Relaxed structures: InGa2TeSe2

In InGa2TeSe2, one Se atom in 12 (site 4 of 4) was replaced by P, Br or I. All runs used one cell of 36 atoms, in which the atoms and the lattice relaxed.

InGa2TeSe2 (P1), relaxed in r2SCAN+D3(BJ):
36
Lattice="2.3164 3.9371 -8.3908 -10.2562 -1.9697 0.0435 -2.3157 7.8776 8.3928" pbc="T T T"
Ga -7.968 1.967 -6.891
Se 0.003 3.936 -5.986
Se -3.236 1.967 -5.892
Se -6.87 3.936 -5.82
Te -9.123 0 -2.695
Te -9.123 3.938 -2.694
Te -5.618 1.969 -2.559
Te -5.617 5.907 -2.558
Se -2.381 3.938 -2.29
Se -2.381 7.877 -2.29
Ga -6.868 0 -1.352
Ga -6.868 3.938 -1.352
Ga -6.868 7.876 -1.351
Ga -3.386 1.969 -1.16
Ga -3.386 5.907 -1.16
Ga -3.386 9.845 -1.159
In -0.016 3.938 -1.133
In -0.016 7.877 -1.133
In -6.829 0 1.257
Ga -3.396 1.969 1.287
In -6.829 3.938 1.258
Ga -3.396 5.907 1.288
In -6.828 7.876 1.259
Ga -3.395 9.845 1.289
Ga -10.285 1.968 1.5
Ga -10.284 5.907 1.501
Se -2.313 3.937 2.406
Se -2.313 7.876 2.406
Se -5.553 1.968 2.5
Se -5.552 5.907 2.501
Se -9.186 3.937 2.572
Se -9.186 7.875 2.572
Te -11.439 3.939 5.697
Te -7.933 5.908 5.833
Se -4.697 7.878 6.102
In -2.332 7.878 7.259

InGa2TeSe2 (P1), relaxed in rVV10:
36
Lattice="2.3734 4.0326 -8.2968 -10.5122 -2.0189 0.0414 -2.3721 8.0744 8.3016" pbc="T T T"
Ga -8.177 2.014 -6.784
Se -0.003 4.031 -5.843
Se -3.313 2.014 -5.741
Se -7.043 4.031 -5.693
Te -9.343 0 -2.727
Te -9.342 4.035 -2.725
Te -5.759 2.018 -2.606
Te -5.758 6.053 -2.605
Se -2.444 4.036 -2.353
Se -2.444 8.071 -2.352
Ga -7.027 -0.001 -1.366
Ga -7.027 4.035 -1.365
Ga -7.027 8.071 -1.363
Ga -3.47 2.017 -1.192
In -0.032 4.035 -1.167
Ga -3.47 6.053 -1.19
In -0.032 8.071 -1.165
Ga -3.469 10.088 -1.188
In -6.99 0 1.296
Ga -3.48 2.018 1.309
In -6.99 4.036 1.298
Ga -3.48 6.053 1.311
In -6.989 8.071 1.3
Ga -3.479 10.089 1.312
Ga -10.55 2.017 1.514
Ga -10.55 6.053 1.516
Se -2.376 4.034 2.456
Se -2.376 8.07 2.457
Se -5.686 2.017 2.558
Se -9.416 4.034 2.605
Se -5.685 6.053 2.559
Se -9.416 8.07 2.607
Te -11.715 4.038 5.574
Te -8.131 6.056 5.694
Se -4.817 8.075 5.947
In -2.405 8.074 7.133

InGa2TeSe2 (P1), relaxed in r2SCAN+D3(BJ)-ATM:
36
Lattice="2.3197 3.9414 -8.4381 -10.2661 -1.9719 0.0452 -2.3189 7.8861 8.4401" pbc="T T T"
Ga -7.974 1.97 -6.937
Se 0.006 3.941 -6.032
Se -3.239 1.97 -5.939
Se -6.876 3.94 -5.864
Te -9.132 0 -2.696
Te -9.132 3.942 -2.696
Te -5.623 1.971 -2.558
Te -5.623 5.914 -2.558
Se -2.384 3.943 -2.287
Se -2.384 7.885 -2.287
Ga -6.875 0 -1.353
Ga -6.875 3.942 -1.352
Ga -6.875 7.885 -1.352
Ga -3.39 1.971 -1.159
Ga -3.39 5.914 -1.158
Ga -3.39 9.856 -1.157
In -0.015 3.943 -1.136
In -0.014 7.885 -1.135
In -6.837 0 1.259
Ga -3.399 1.971 1.29
In -6.836 3.942 1.26
Ga -3.399 5.913 1.291
In -6.836 7.885 1.26
Ga -3.398 9.856 1.292
Ga -10.293 1.971 1.502
Ga -10.293 5.913 1.502
Se -2.313 3.942 2.407
Se -2.313 7.884 2.407
Se -5.559 1.971 2.5
Se -5.559 5.913 2.501
Se -9.196 3.941 2.574
Se -9.195 7.884 2.575
Te -11.451 3.943 5.743
Te -7.942 5.915 5.881
Se -4.703 7.886 6.152
In -2.334 7.886 7.303

InGa2TeSe2 (P1), relaxed in HSE06+D3(BJ):
36
Lattice="2.2879 3.9005 -8.1174 -10.1626 -1.9503 0.0337 -2.2879 7.8013 8.1177" pbc="T T T"
Ga -7.909 1.95 -6.635
Se -0.015 3.9 -5.715
Se -3.212 1.95 -5.621
Se -6.811 3.9 -5.568
Te -9.039 0 -2.681
Te -9.039 3.901 -2.681
Te -5.569 1.95 -2.559
Te -5.569 5.851 -2.559
Se -2.354 3.901 -2.317
Se -2.354 7.801 -2.317
Ga -6.802 0 -1.337
Ga -6.802 3.901 -1.337
Ga -6.802 7.801 -1.337
Ga -3.348 1.951 -1.175
Ga -3.348 5.851 -1.175
Ga -3.348 9.752 -1.175
In -0.026 3.901 -1.128
In -0.026 7.801 -1.127
In -6.762 0 1.257
Ga -3.364 1.95 1.271
In -6.762 3.9 1.257
Ga -3.364 5.851 1.271
In -6.762 7.801 1.257
Ga -3.364 9.751 1.271
Ga -10.197 1.95 1.483
Ga -10.197 5.851 1.483
Se -2.303 3.901 2.403
Se -2.303 7.801 2.403
Se -5.5 1.95 2.497
Se -9.099 3.9 2.55
Se -5.5 5.851 2.497
Se -9.099 7.801 2.55
Te -11.327 3.901 5.437
Te -7.857 5.851 5.559
Se -4.642 7.802 5.801
In -2.314 7.801 6.99

P substituting for Se (site 4 of 4) in InGa2TeSe2 (P1), 1 in 12, relaxed in r2SCAN+D3(BJ):
36
Lattice="2.2949 3.9445 -8.1994 -10.2827 -1.9719 0.0083 -2.293 7.8769 8.1939" pbc="T T T"
In -4.681 3.942 -6.871
Ga -7.977 2.091 -6.66
Se -0.038 3.942 -5.841
Se -3.272 1.97 -5.749
P -6.934 3.944 -5.658
Te -9.117 3.922 -2.734
Te -9.127 -0.002 -2.65
Te -5.635 1.957 -2.572
Te -5.627 5.905 -2.604
Se -2.364 3.939 -2.295
Se -2.381 7.879 -2.325
Ga -6.87 3.943 -1.388
Ga -6.872 7.872 -1.385
Ga -6.867 0.003 -1.302
Ga -3.393 1.97 -1.191
Ga -3.394 5.912 -1.204
In -0.02 7.866 -1.166
Ga -3.388 9.849 -1.196
In -0.015 3.963 -1.087
In -6.842 3.938 1.221
Ga -3.405 5.91 1.246
In -6.841 7.879 1.223
Ga -3.41 9.856 1.249
Ga -3.419 1.966 1.261
Ga -10.316 5.903 1.431
Ga -10.262 1.857 1.535
Se -2.325 3.943 2.345
Se -2.321 7.882 2.356
Se -5.573 1.971 2.452
Se -9.216 3.94 2.485
Se -5.564 5.909 2.453
Se -9.225 7.879 2.473
Te -11.435 3.951 5.501
Te -7.93 5.918 5.637
Se -4.662 7.876 5.9
In -2.322 7.875 7.121

P substituting for Se (site 4 of 4) in InGa2TeSe2 (P1), 1 in 12, relaxed in rVV10:
36
Lattice="2.3512 4.0342 -8.1912 -10.5186 -2.0163 0.013 -2.3488 8.0513 8.1835" pbc="T T T"
In -4.789 4.031 -6.819
Ga -8.153 2.154 -6.626
Se -0.032 4.034 -5.779
Se -3.341 2.018 -5.68
P -7.088 4.032 -5.583
Te -9.322 4.007 -2.766
Te -9.334 -0.002 -2.7
Te -5.759 6.036 -2.651
Te -5.769 1.998 -2.623
Se -2.419 4.026 -2.363
Se -2.439 8.056 -2.389
Ga -7.02 4.028 -1.399
Ga -7.024 8.052 -1.403
Ga -7.028 0.003 -1.31
Ga -3.473 2.014 -1.224
Ga -3.47 6.042 -1.234
In -0.031 8.046 -1.204
Ga -3.469 10.074 -1.231
In -0.027 4.045 -1.115
Ga -3.499 2.008 1.282
In -6.993 4.025 1.262
Ga -3.477 6.04 1.27
In -6.991 8.055 1.259
Ga -3.486 10.08 1.268
Ga -10.557 6.035 1.449
Ga -10.496 1.881 1.562
Se -2.377 4.026 2.402
Se -2.375 8.06 2.408
Se -5.7 2.01 2.514
Se -9.427 4.024 2.531
Se -5.685 6.041 2.514
Se -9.435 8.059 2.518
Te -11.697 4.04 5.451
Te -8.119 6.051 5.574
Se -4.774 8.051 5.821
In -2.389 8.056 7.08

P substituting for Se (site 4 of 4) in InGa2TeSe2 (P1), 1 in 12, relaxed in r2SCAN+D3(BJ)-ATM:
36
Lattice="2.2971 3.9489 -8.2352 -10.2945 -1.974 0.0078 -2.2954 7.886 8.2297" pbc="T T T"
In -4.686 3.947 -6.907
Ga -7.987 2.093 -6.695
Se -0.038 3.947 -5.876
Se -3.277 1.972 -5.786
P -6.943 3.949 -5.696
Te -9.137 -0.002 -2.651
Te -9.127 3.926 -2.737
Te -5.64 1.96 -2.573
Te -5.634 5.912 -2.604
Se -2.367 3.944 -2.293
Se -2.384 7.888 -2.323
Ga -6.878 3.947 -1.391
Ga -6.881 7.882 -1.387
Ga -6.874 0.003 -1.304
Ga -3.398 1.973 -1.19
Ga -3.399 5.919 -1.203
In -0.019 7.876 -1.169
Ga -3.393 9.86 -1.196
In -0.015 3.969 -1.09
In -6.851 3.942 1.221
Ga -3.409 5.917 1.249
In -6.851 7.889 1.223
Ga -3.423 1.968 1.263
Ga -3.414 9.867 1.251
Ga -10.327 5.91 1.43
Ga -10.275 1.86 1.535
Se -2.328 3.948 2.346
Se -2.322 7.891 2.356
Se -5.581 1.974 2.451
Se -9.227 3.945 2.485
Se -5.572 5.916 2.451
Se -9.237 7.888 2.475
Te -11.446 3.956 5.533
Te -7.938 5.924 5.672
Se -4.668 7.885 5.938
In -2.324 7.882 7.154

P substituting for Se (site 4 of 4) in InGa2TeSe2 (P1), 1 in 12, relaxed in HSE06+D3(BJ):
36
Lattice="2.2785 3.903 -7.947 -10.185 -1.9519 0.0145 -2.2786 7.8086 7.948" pbc="T T T"
In -4.632 3.905 -6.609
Ga -7.899 2.066 -6.407
Se -0.037 3.9 -5.584
Se -3.236 1.95 -5.498
P -6.858 3.902 -5.39
Te -9.024 3.883 -2.71
Te -9.048 -0.003 -2.626
Te -5.593 1.946 -2.564
Te -5.584 5.85 -2.594
Se -2.336 3.905 -2.31
Se -2.359 7.807 -2.338
Ga -6.802 3.91 -1.354
Ga -6.808 7.797 -1.356
Ga -6.806 0.009 -1.277
Ga -3.355 1.951 -1.201
Ga -3.36 5.857 -1.208
In -0.029 7.785 -1.16
Ga -3.35 9.76 -1.198
In -0.02 3.925 -1.079
Ga -3.383 1.945 1.248
In -6.771 3.903 1.237
Ga -3.373 5.857 1.24
In -6.776 7.807 1.235
Ga -3.377 9.766 1.244
Ga -10.222 5.849 1.43
Ga -10.163 1.843 1.538
Se -2.307 3.906 2.343
Se -2.305 7.81 2.357
Se -5.514 1.953 2.455
Se -9.122 3.906 2.481
Se -5.509 5.858 2.462
Se -9.134 7.805 2.472
Te -11.34 3.923 5.283
Te -7.87 5.873 5.406
Se -4.619 7.809 5.633
In -2.317 7.805 6.885

Br substituting for Se (site 4 of 4) in InGa2TeSe2 (P1), 1 in 12, relaxed in r2SCAN+D3(BJ):
36
Lattice="2.3413 3.9786 -8.3404 -10.3119 -2.0246 0.0428 -2.3014 7.9615 8.3543" pbc="T T T"
Ga -8.107 1.74 -6.86
Se -0.028 3.946 -5.914
Br -6.884 3.97 -5.927
Se -3.236 1.958 -5.816
Te -9.131 3.954 -2.711
Te -9.179 -0.057 -2.599
Te -5.638 1.977 -2.557
Te -5.635 5.938 -2.513
Se -2.403 3.959 -2.297
Se -2.37 7.94 -2.283
Ga -6.86 -0.034 -1.379
Ga -6.891 3.943 -1.324
Ga -6.886 7.932 -1.323
Ga -3.391 1.97 -1.163
In -0.027 4.027 -1.171
Ga -3.37 5.955 -1.15
In 0.004 7.941 -1.126
Ga -3.363 9.925 -1.149
In -6.619 0.015 1.214
Ga -3.372 1.999 1.294
In -6.841 3.984 1.289
Ga -3.395 5.982 1.298
In -6.85 7.958 1.293
Ga -3.38 9.921 1.304
Ga -10.417 2.219 1.447
Ga -10.312 5.944 1.519
Se -2.319 3.996 2.422
Se -2.3 7.948 2.412
Se -5.525 2.01 2.53
Se -5.561 5.969 2.506
Se -9.211 3.987 2.614
Se -9.214 7.889 2.625
Te -11.477 3.919 5.652
Te -7.951 5.919 5.796
Se -4.725 7.942 6.052
In -2.359 7.89 7.206

Br substituting for Se (site 4 of 4) in InGa2TeSe2 (P1), 1 in 12, relaxed in rVV10:
36
Lattice="2.4249 4.0692 -8.2941 -10.5837 -2.0664 0.0717 -2.3873 8.134 8.3027" pbc="T T T"
Ga -8.323 1.784 -6.801
Br -7.062 4.045 -5.805
Se 0.002 4.044 -5.802
Se -3.294 2.009 -5.683
Te -9.39 -0.05 -2.678
Te -9.366 4.046 -2.705
Te -5.776 2.026 -2.595
Te -5.778 6.067 -2.57
Se -2.46 4.056 -2.347
Se -2.43 8.116 -2.329
Ga -7.028 -0.032 -1.397
Ga -7.049 4.037 -1.323
Ga -7.042 8.104 -1.335
Ga -3.47 2.022 -1.184
In -0.018 4.075 -1.228
Ga -3.47 6.092 -1.17
In -0.004 8.121 -1.153
Ga -3.454 10.141 -1.166
In -6.821 0.014 1.272
Ga -3.473 2.046 1.327
In -7.018 4.071 1.35
Ga -3.517 6.118 1.34
In -7.023 8.136 1.341
Ga -3.485 10.134 1.345
Ga -10.734 2.266 1.481
Ga -10.613 6.075 1.573
Se -2.398 4.079 2.497
Se -2.374 8.124 2.488
Se -5.668 2.052 2.613
Se -5.713 6.104 2.6
Se -9.455 4.071 2.687
Se -9.456 8.074 2.685
Te -11.795 4 5.595
Te -8.173 6.05 5.701
Se -4.868 8.112 5.959
In -2.429 8.101 7.081

Br substituting for Se (site 4 of 4) in InGa2TeSe2 (P1), 1 in 12, relaxed in r2SCAN+D3(BJ)-ATM:
36
Lattice="2.3435 3.9809 -8.381 -10.3229 -2.0261 0.0424 -2.3047 7.974 8.3985" pbc="T T T"
Ga -8.114 1.74 -6.899
Se -0.028 3.947 -5.954
Br -6.888 3.979 -5.964
Se -3.241 1.956 -5.859
Te -9.142 3.961 -2.713
Te -9.189 -0.056 -2.599
Te -5.644 1.98 -2.557
Te -5.641 5.948 -2.511
Se -2.406 3.965 -2.293
Se -2.374 7.95 -2.278
Ga -6.867 -0.033 -1.38
Ga -6.9 3.949 -1.326
Ga -6.896 7.942 -1.323
Ga -3.395 1.973 -1.161
In -0.026 4.032 -1.172
Ga -3.376 5.964 -1.147
In 0.006 7.954 -1.127
Ga -3.368 9.938 -1.145
In -6.626 0.014 1.215
Ga -3.375 2.001 1.297
In -6.852 3.989 1.289
Ga -3.4 5.989 1.303
In -6.861 7.966 1.296
Ga -3.384 9.933 1.309
Ga -10.427 2.222 1.449
Ga -10.324 5.953 1.52
Se -2.319 4.001 2.424
Se -2.302 7.958 2.414
Se -5.533 2.012 2.528
Se -5.569 5.975 2.505
Se -9.224 3.994 2.617
Se -9.226 7.896 2.63
Te -11.489 3.928 5.689
Te -7.96 5.93 5.84
Se -4.731 7.956 6.099
In -2.361 7.9 7.249

Br substituting for Se (site 4 of 4) in InGa2TeSe2 (P1), 1 in 12, relaxed in HSE06+D3(BJ):
36
Lattice="2.2939 3.9359 -8.0801 -10.1923 -1.9734 0.0305 -2.2879 7.8725 8.0826" pbc="T T T"
Ga -8.047 1.717 -6.637
Br -6.834 3.941 -5.719
Se -3.206 1.937 -5.553
Se -0.051 3.917 -5.642
Te -9.037 3.957 -2.714
Te -9.083 -0.016 -2.585
Te -5.584 1.986 -2.57
Te -5.59 5.905 -2.527
Se -2.388 3.933 -2.326
Se -2.359 7.87 -2.314
Ga -6.78 -0.002 -1.371
Ga -6.821 3.931 -1.323
Ga -6.831 7.872 -1.317
Ga -3.358 1.963 -1.179
In -0.051 4.008 -1.17
Ga -3.345 5.908 -1.169
Ga -3.342 9.834 -1.167
In -0.026 7.865 -1.123
In -6.535 -0.001 1.206
Ga -3.34 1.976 1.275
In -6.769 3.937 1.275
Ga -3.373 5.918 1.275
In -6.793 7.869 1.283
Ga -3.351 9.814 1.284
Ga -10.318 2.217 1.422
Ga -10.216 5.892 1.493
Se -2.323 3.958 2.42
Se -2.3 7.862 2.414
Se -5.475 1.988 2.525
Se -5.516 5.908 2.501
Se -9.109 3.963 2.595
Se -9.134 7.828 2.607
Te -11.349 3.911 5.388
Te -7.868 5.877 5.528
Se -4.685 7.872 5.749
In -2.36 7.804 6.934

I substituting for Se (site 4 of 4) in InGa2TeSe2 (P1), 1 in 12, relaxed in r2SCAN+D3(BJ):
36
Lattice="2.4013 3.9955 -8.4112 -10.3758 -2.0449 0.0952 -2.3389 7.9495 8.4091" pbc="T T T"
Ga -8.156 1.685 -6.92
Se 0.017 3.946 -5.982
Se -3.197 1.961 -5.858
I -6.861 3.949 -5.774
Te -9.21 -0.073 -2.584
Te -9.192 3.934 -2.641
Te -5.648 1.966 -2.524
Te -5.653 5.932 -2.487
Se -2.4 3.961 -2.293
Se -2.365 7.929 -2.283
Ga -6.878 -0.053 -1.372
Ga -6.918 3.935 -1.299
Ga -6.909 7.933 -1.311
Ga -3.379 1.972 -1.156
In -0.013 4.001 -1.176
Ga -3.363 9.914 -1.157
Ga -3.374 5.955 -1.142
In 0.019 7.969 -1.138
In -6.61 0.006 1.221
Ga -3.387 2.001 1.302
In -6.885 3.982 1.32
Ga -3.438 5.987 1.314
In -6.895 7.965 1.312
Ga -3.394 9.899 1.304
Ga -10.528 2.233 1.498
Ga -10.383 5.931 1.562
Se -2.355 3.997 2.445
Se -2.299 7.944 2.423
Se -5.534 2.012 2.546
Se -5.596 5.977 2.524
Se -9.26 3.991 2.656
Se -9.262 7.864 2.663
Te -11.568 3.878 5.734
Te -8.016 5.884 5.857
Se -4.773 7.916 6.118
In -2.379 7.888 7.218

I substituting for Se (site 4 of 4) in InGa2TeSe2 (P1), 1 in 12, relaxed in rVV10:
36
Lattice="2.4236 4.0794 -8.3366 -10.6194 -2.058 0.0664 -2.4016 8.155 8.341" pbc="T T T"
Ga -8.39 1.738 -6.878
Se -0.014 4.045 -5.848
Se -3.292 2.005 -5.724
I -7.059 4.069 -5.735
Te -9.421 -0.032 -2.658
Te -9.422 4.074 -2.699
Te -5.788 2.04 -2.59
Te -5.81 6.106 -2.549
Se -2.489 4.076 -2.362
Se -2.453 8.14 -2.341
Ga -7.034 -0.031 -1.417
Ga -7.088 4.054 -1.332
Ga -7.094 8.15 -1.339
Ga -3.474 2.034 -1.186
In -0.053 4.094 -1.233
Ga -3.487 6.116 -1.171
In -0.026 8.159 -1.163
Ga -3.484 10.166 -1.181
In -6.744 0.007 1.235
Ga -3.469 2.062 1.329
In -7.047 4.081 1.344
Ga -3.544 6.144 1.34
In -7.072 8.167 1.341
Ga -3.502 10.148 1.337
Ga -10.809 2.334 1.465
Ga -10.661 6.106 1.561
Se -2.43 4.112 2.506
Se -2.386 8.147 2.489
Se -5.671 2.068 2.605
Se -5.752 6.13 2.584
Se -9.5 4.117 2.674
Se -9.516 8.092 2.685
Te -11.832 4.019 5.606
Te -8.203 6.066 5.721
Se -4.905 8.137 5.983
In -2.461 8.099 7.092

I substituting for Se (site 4 of 4) in InGa2TeSe2 (P1), 1 in 12, relaxed in r2SCAN+D3(BJ)-ATM:
36
Lattice="2.4074 4.0074 -8.4599 -10.3856 -2.049 0.1014 -2.343 7.9514 8.4478" pbc="T T T"
Ga -8.158 1.691 -6.961
Se 0.024 3.959 -6.029
Se -3.196 1.973 -5.905
I -6.864 3.957 -5.81
Te -9.219 -0.075 -2.583
Te -9.2 3.935 -2.646
Te -5.654 1.967 -2.526
Te -5.659 5.936 -2.491
Se -2.403 3.963 -2.29
Se -2.367 7.936 -2.285
Ga -6.884 -0.054 -1.373
Ga -6.924 3.937 -1.302
Ga -6.916 7.941 -1.319
Ga -3.385 1.973 -1.153
In -0.011 4.006 -1.182
Ga -3.367 9.924 -1.163
Ga -3.379 5.961 -1.144
In 0.022 7.977 -1.148
In -6.618 0.009 1.224
Ga -3.389 2.004 1.307
In -6.89 3.987 1.319
Ga -3.439 5.995 1.313
In -6.9 7.975 1.307
Ga -3.395 9.911 1.3
Ga -10.533 2.231 1.502
Ga -10.39 5.935 1.561
Se -2.353 4.004 2.444
Se -2.297 7.955 2.417
Se -5.538 2.017 2.547
Se -5.6 5.986 2.52
Se -9.267 3.995 2.657
Se -9.268 7.871 2.661
Te -11.584 3.873 5.778
Te -8.027 5.881 5.898
Se -4.781 7.916 6.164
In -2.382 7.892 7.255

I substituting for Se (site 4 of 4) in InGa2TeSe2 (P1), 1 in 12, relaxed in HSE06+D3(BJ):
36
Lattice="2.3135 3.9549 -8.1257 -10.2049 -1.9829 0.0521 -2.3029 7.8846 8.117" pbc="T T T"
Ga -8.074 1.662 -6.697
Se -0.039 3.925 -5.688
Se -3.181 1.936 -5.576
I -6.799 3.953 -5.629
Te -9.07 3.97 -2.674
Te -9.086 -0.015 -2.586
Te -5.582 1.987 -2.559
Te -5.6 5.925 -2.51
Se -2.403 3.948 -2.33
Se -2.366 7.889 -2.315
Ga -6.771 -0.016 -1.383
Ga -6.828 3.937 -1.313
Ga -6.842 7.904 -1.317
Ga -3.352 1.971 -1.169
In -0.062 4.001 -1.186
Ga -3.348 5.928 -1.161
Ga -3.354 9.857 -1.173
In -0.032 7.914 -1.125
In -6.439 -0.007 1.182
Ga -3.326 1.987 1.286
In -6.769 3.94 1.288
Ga -3.385 5.941 1.286
In -6.799 7.889 1.286
Ga -3.352 9.823 1.281
Ga -10.371 2.267 1.42
Ga -10.234 5.904 1.513
Se -2.336 3.979 2.435
Se -2.301 7.881 2.423
Se -5.461 1.998 2.542
Se -5.526 5.925 2.508
Se -9.12 3.979 2.609
Se -9.14 7.831 2.623
Te -11.376 3.904 5.423
Te -7.89 5.872 5.545
Se -4.715 7.879 5.787
In -2.374 7.82 6.935
